Relaxed structures: La2MnAu3Ge4

One point defect at a time was put into La2MnAu3Ge4: Au-on-Ge antisite (site 2 of 3); Ge vacancy (site 3 of 3); Ge-on-Au antisite (4-fold site). The perfect cell has 30 atoms. Its lattice was held, and the atoms relaxed.

La2MnAu3Ge4 (P-4m2), spin-polarized, relaxed in r2SCAN:
{"group": "P-4m2", "cell": {"a": 4.411, "c": 10.715}, "sites": [["Au", "1b", 0.5, 0.5, 0], ["Au", "2g", 0, 0.5, 0.3692], ["Ge", "1c", 0.5, 0.5, 0.5], ["Ge", "1d", 0, 0, 0.5], ["Ge", "2g", 0, 0.5, 0.1324], ["La", "2g", 0, 0.5, 0.7488], ["Mn", "1a", 0, 0, 0]]}

La2MnAu3Ge4 (P-4m2), spin-polarized, relaxed in PBEsol:
{"group": "P-4m2", "cell": {"a": 4.361, "c": 10.582}, "sites": [["Au", "1b", 0.5, 0.5, 0], ["Au", "2g", 0, 0.5, 0.3669], ["Ge", "1c", 0.5, 0.5, 0.5], ["Ge", "1d", 0, 0, 0.5], ["Ge", "2g", 0, 0.5, 0.1292], ["La", "2g", 0, 0.5, 0.7512], ["Mn", "1a", 0, 0, 0]]}

A neutral Au-on-Ge antisite (site 2 of 3) in La2MnAu3Ge4 (P-4m2), 30-atom cell, spin-polarized, relaxed in r2SCAN:
{"group": "C222", "cell": {"a": 6.238, "b": 18.715, "c": 10.715}, "sites": [["Au", "2b", 0, 0.5, 0], ["Au", "2d", 0, 0, 0.5], ["Au", "4g", 0, 0.1686, 0], ["Au", "4k", 0.25, 0.25, 0.3724], ["Au", "8l", 0.2287, 0.4134, 0.6388], ["Ge", "2c", 0, 0.5, 0.5], ["Ge", "4h", 0, 0.1597, 0.5], ["Ge", "4h", 0, 0.3314, 0.5], ["Ge", "4k", 0.25, 0.25, 0.1353], ["Ge", "8l", 0.2492, 0.0834, 0.8714], ["La", "4k", 0.25, 0.25, 0.7471], ["La", "8l", 0.2429, 0.0822, 0.2514], ["Mn", "2a", 0, 0, 0], ["Mn", "4g", 0, 0.3322, 0]]}

A neutral Au-on-Ge antisite (site 2 of 3) in La2MnAu3Ge4 (P-4m2), 30-atom cell, spin-polarized, relaxed in PBEsol:
{"group": "C222", "cell": {"a": 6.167, "b": 18.5, "c": 10.582}, "sites": [["Au", "2b", 0, 0.5, 0], ["Au", "2d", 0, 0, 0.5], ["Au", "4g", 0, 0.1691, 0], ["Au", "4k", 0.25, 0.25, 0.3707], ["Au", "8l", 0.2302, 0.4137, 0.6409], ["Ge", "2c", 0, 0.5, 0.5], ["Ge", "4h", 0, 0.1597, 0.5], ["Ge", "4h", 0, 0.3318, 0.5], ["Ge", "4k", 0.25, 0.25, 0.1327], ["Ge", "8l", 0.2491, 0.0836, 0.875], ["La", "4k", 0.25, 0.25, 0.7497], ["La", "8l", 0.2427, 0.0821, 0.2483], ["Mn", "2a", 0, 0, 0], ["Mn", "4g", 0, 0.332, 0]]}

A neutral Ge vacancy (site 3 of 3) in La2MnAu3Ge4 (P-4m2), 30-atom cell, spin-polarized, relaxed in r2SCAN:
29
Lattice="4.4111 4.4111 0 -8.8221 4.4111 0 0 0 10.7147" pbc="T T T"
Ge -6.625 4.412 1.347
Ge -2.197 4.41 1.347
Ge 2.206 4.411 1.318
La 0 2.206 2.565
La -4.409 6.617 2.691
La -0.002 6.616 2.691
Au -6.675 4.446 3.902
Au -2.147 4.376 3.902
Au 2.206 4.411 3.879
Ge -4.411 4.411 5.22
Ge -2.206 6.617 5.22
Ge -1.979 2.175 5.383
Ge 1.979 2.236 5.383
Ge -0.017 0.365 5.457
Ge 0.017 4.046 5.457
Au 0.022 6.576 6.576
Au -4.433 6.658 6.576
La -6.601 4.417 7.86
La -2.221 4.405 7.86
La 2.206 4.411 7.908
Au 0 2.206 8.977
Ge -4.39 6.627 9.141
Ge -0.021 6.606 9.141
Mn -8.808 4.423 10.583
Mn -4.411 4.411 10.605
Mn -0.014 4.399 10.583
Au -2.206 6.617 10.629
Au -2.316 2.221 10.665
Au -6.506 6.601 10.665

A neutral Ge vacancy (site 3 of 3) in La2MnAu3Ge4 (P-4m2), 30-atom cell, spin-polarized, relaxed in PBEsol:
29
Lattice="4.3606 4.3606 0 -8.7212 4.3606 0 0 0 10.5819" pbc="T T T"
Ge -6.533 4.369 1.293
Ge -2.188 4.353 1.293
Ge 2.18 4.361 1.294
La 0 2.18 2.55
La -4.365 6.549 2.573
La 0.004 6.533 2.573
Au -2.126 4.327 3.832
Au -6.595 4.394 3.832
Au 2.18 4.361 3.846
Ge -4.361 4.361 5.171
Ge -2.18 6.541 5.165
Ge -1.985 2.163 5.339
Ge 1.985 2.197 5.339
Ge -0.004 0.342 5.424
Ge 0.004 4.019 5.424
Au 0.019 6.491 6.562
Au -4.379 6.591 6.562
La -6.5 4.349 7.812
La -2.221 4.372 7.812
La 2.18 4.361 7.832
Au 0 2.18 8.643
Ge 0.015 6.507 9.13
Ge -4.375 6.574 9.13
Mn 0.003 0.142 10.435
Mn -0.003 4.219 10.435
Au -2.137 2.179 10.492
Au 2.137 2.181 10.492
Mn -4.361 4.361 10.481
Au -2.18 6.541 10.497

A neutral Ge-on-Au antisite (4-fold site) in La2MnAu3Ge4 (P-4m2), 30-atom cell, spin-polarized, relaxed in r2SCAN:
{"group": "C222", "cell": {"a": 6.238, "b": 18.715, "c": 10.715}, "sites": [["Au", "4g", 0, 0.1657, 0], ["Au", "4k", 0.25, 0.25, 0.3687], ["Au", "8l", 0.2487, 0.4167, 0.6308], ["Ge", "2b", 0, 0.5, 0], ["Ge", "2c", 0, 0.5, 0.5], ["Ge", "2d", 0, 0, 0.5], ["Ge", "4h", 0, 0.1666, 0.5], ["Ge", "4h", 0, 0.3329, 0.5], ["Ge", "4k", 0.25, 0.25, 0.1316], ["Ge", "8l", 0.2498, 0.4168, 0.8667], ["La", "4k", 0.25, 0.25, 0.7491], ["La", "8l", 0.2486, 0.0842, 0.2551], ["Mn", "2a", 0, 0, 0], ["Mn", "4g", 0, 0.3339, 0]]}

A neutral Ge-on-Au antisite (4-fold site) in La2MnAu3Ge4 (P-4m2), 30-atom cell, spin-polarized, relaxed in PBEsol:
{"group": "C222", "cell": {"a": 6.167, "b": 18.5, "c": 10.582}, "sites": [["Au", "4g", 0, 0.1668, 0], ["Au", "4k", 0.25, 0.25, 0.3659], ["Au", "8l", 0.2487, 0.4167, 0.6327], ["Ge", "2b", 0, 0.5, 0], ["Ge", "2c", 0, 0.5, 0.5], ["Ge", "2d", 0, 0, 0.5], ["Ge", "4h", 0, 0.1666, 0.5], ["Ge", "4h", 0, 0.3326, 0.5], ["Ge", "4k", 0.25, 0.25, 0.1279], ["Ge", "8l", 0.2468, 0.0833, 0.8695], ["La", "4k", 0.25, 0.25, 0.7519], ["La", "8l", 0.25, 0.0837, 0.2506], ["Mn", "2a", 0, 0, 0], ["Mn", "4g", 0, 0.3359, 0]]}
